Relaxed structures: TaWSe4

Sheets with different numbers of (010) layers were taken from layered TaWSe4, stacked as in the bulk. Indices refer to the conventional cell of the ordered crystal (Pmmn). On the hexagonal axes of the simpler crystal in which Ta and W aren't told apart, (010) is of the type {0001}. Each sheet stands free in vacuum, and its atoms and in-plane lattice relaxed.

A sheet of TaWSe4 (Pmmn), 1 layer, relaxed in PBE+D3(BJ) (VASP):
6
Lattice="5.8428 0 0 0 3.3665 0 0 0 16.4284" pbc="T T F"
Se 5.336 1.683 6.508
Se 2.449 0 6.562
Ta 0.442 0 8.214
W 3.442 1.683 8.214
Se 2.449 0 9.867
Se 5.336 1.683 9.92

A sheet of TaWSe4 (Pmmn), 2 layers, relaxed in PBE+D3(BJ) (VASP):
12
Lattice="5.8233 0 0 0 3.358 0 0 0 22.7633" pbc="T T F"
Se 5.312 1.679 6.506
Se 2.438 0 6.566
Ta 0.434 0 8.221
W 3.428 1.679 8.226
Se 2.436 0 9.875
Se 5.316 1.679 9.926
Se 0.508 0 12.838
Se 3.388 1.679 12.889
W 2.396 0 14.537
Ta 5.389 1.679 14.542
Se 3.385 1.679 16.198
Se 0.511 0 16.257
